K2FeNiF6 (Pbam)

The starting structure is that of K2MgCuF6 (P4/mmm), with Mg replaced by Fe, and Cu replaced by Ni.

VASP relaxed the atoms and the lattice in PBE+U, with PBE PAW potentials (F, K_sv, Fe_pv, Ni_pv), a 520 eV cutoff, Gaussian smearing of 0.05 eV, U = 5.3 eV on Fe d, U = 6.2 eV on Ni d and 4×4×3 k-points along the computed cell's own vectors. r2SCAN was run once at that geometry, with no U, from the same starting spins. The spins are collinear and spin–orbit coupling is left out, so no moment has an orbital part. An atom's moment is the part within a sphere round it, so the atoms' moments needn't add up to the cell's. In a test, such moments on V to Ni lay typically 0.2 to 0.4 μB from measured ordered moments. In a test, a search of spin orders like the one below ended with antiparallel spins for three in four known antiferromagnets, and with parallel ones for seven in eight ferromagnets.

Computing times, on virtual CPUs of a shared Intel Xeon server
Method | k-points | Work | Runs | Total CPU time
PBE+U (VASP) | 4×4×3 | 1 cell of 20 atoms, relaxed | 23 | 27 h
r2SCAN (VASP) | 4×4×3 | 1 cell of 20 atoms, fixed geometry | 1 | 4.4 h
A total includes any relaxation, mostly from another method's geometry, and further runs for band edges, spin states, other properties or references, whose cells and meshes can differ.

The PBE+U formation energy is against the pure elements, each relaxed by the same method but with no U on Fe or Ni. It includes the fitted corrections of Wang et al. (2021) that the Materials Project uses: −0.462 eV for each F, −2.256 eV for each Fe and −2.541 eV for each Ni. In a test on known compounds, such values lay typically 0.05 eV per atom from measured enthalpies, and over 0.18 in one case of ten. It doesn't show whether the crystal is stable against other compounds.

The crystal is orthorhombic (Pbam). Its 20-atom cell in extended XYZ format, in Å:
20
Lattice="-4.105 -4.105 0 -4.107 4.107 0 0 0 -8.3218" pbc="T T T"
F -4.105 4.099 -6.31
F -4.105 4.099 -2.027
F -4.112 -2.06 -0.008
F -3.869 -2.111 -4.169
F -6.157 0.001 -0.008
F -6.106 -0.242 -4.169
F -4.104 -0.007 -6.31
F -4.104 -0.007 -2.027
F -4.097 2.046 -0.008
F -4.34 2.097 -4.169
F -2.052 -0.015 -0.008
F -2.103 0.228 -4.169
K -6.158 2.047 -6.326
K -6.158 2.047 -2.011
K -2.052 2.046 -6.326
K -2.052 2.046 -2.011
Fe -4.105 4.099 -4.169
Fe -4.104 -0.007 -4.169
Ni -4.105 4.099 -0.008
Ni -4.104 -0.007 -0.008

Spin moments in μB, in the same order of atoms:
PBE+U: 0.00 0.00 0.00 0.01 0.00 −0.01 0.00 0.00 0.00 0.01 0.00 −0.01 0.00 0.00 0.00 0.00 3.76 −3.76 −1.82 1.82
r2SCAN: −0.01 −0.01 0.00 0.02 0.00 −0.02 0.01 0.01 0.00 0.02 0.00 −0.02 0.00 0.00 0.00 0.00 3.66 −3.66 −1.72 1.72

Net spin moment of the 20-atom cell: PBE+U gives 0.00 μB, r2SCAN gives 0.00 μB
Formation energy: PBE+U gives −2.744 eV/atom
Volume: PBE+U gives 14.03 Å³ per atom

In PBE+U the state given has antiparallel spins that cancel, and a gap at the computed k-points. Its spins started with sizes of 5 μB on Fe and 3 μB on Ni. The cell was doubled to hold this order. The crystal was first relaxed from a start with parallel spins, and two other patterns of signs were then tried at that geometry. The lower lay 162 meV per atom of Fe or Ni below the first state, so it was relaxed in its turn and was taken further. The first had parallel spins, with a net moment of 12.00 μB for this cell. An order that wasn't tried may lie lower. While the symmetry was kept, the lowest of these states had partly filled d levels and no gap. So it was relaxed again with no symmetry, which lets the d orbitals fill otherwise. That lowered it by 120 meV per atom, and gave the structure and values here. The orders weren't compared again. Any distortions of under 0.02 Å were then averaged out. The crystal started in the space group P4/mmm and ended in Pbam. That change may belong to this one state at 0 K, and need not be seen in a sample.